Monoclinic In2AlBAs4 from first principles

This crystal was derived from Ga2AlBN4 (Cm; itself made from GaN by substitution) by replacing Ga by In, then replacing N by As.

r2SCAN: meta-GGA DFT (our DFT code), gave the structure
mBJ: DFT with a model potential (VASP), at the r2SCAN geometry
PBEsol: plane-wave DFT (our DFT code), relaxed for itself
PET-OMAD-S: machine-learned potential, relaxed for itself

Computing times, on virtual CPUs of a shared Intel Xeon (Granite Rapids) server
Method | k-points | One run
r2SCAN (our DFT code) | 7×5×7 | 3.3 min on 2 CPUs
r2SCAN (VASP) | 7×5×7 | not given
PBEsol (our DFT code) | 7×5×7 | 2.6 min on 1 CPU
mBJ (VASP) | 7×5×7 | not given
PET-OMAD-S | n/a | under 1 s on 1 CPU
One run is the wall time to compute the 8-atom cell from scratch, at fixed geometry with those k-points, plus any analysis of its bands, orbitals and charges, which differs between methods.

The crystal is monoclinic, Cm (No. 8), with a = 14.731 Å, b = 3.977 Å, c = 6.995 Å, β = 116.2°. Its sites are B 2a (0.4950, 0, 0.148); As 2a (0.0423, 0, 0.334), 2a (0.3303, 0, 0.002), 2a (0.5692, 0, 0.944), 2a (0.8117, 0, 0.471); Al 2a (0.7591, 0, 0.097); In 2a (0.2381, 0, 0.579), 2a (0.0044, 0, 0.674). Al has 4 As at 2.38 to 2.51 Å; In has 4 As at 2.53 to 2.67 Å; B has 4 As at 2.14 to 2.31 Å.

At 0 K, PET-OMAD-S finds no imaginary vibration in a supercell of 16 atoms.

Property | Method and value
Band gap (eV) | r2SCAN gives 0.00, mBJ gives 0.22, PBEsol gives 0.00
Formation energy (eV/atom) | r2SCAN gives −0.152, PBEsol gives −0.006, PET-OMAD-S gives −0.018
Volume per atom (Å³) | r2SCAN gives 22.97, PBEsol gives 22.66, PET-OMAD-S gives 22.75
Bulk modulus (GPa) | PET-OMAD-S gives 67

It has no band gap in r2SCAN.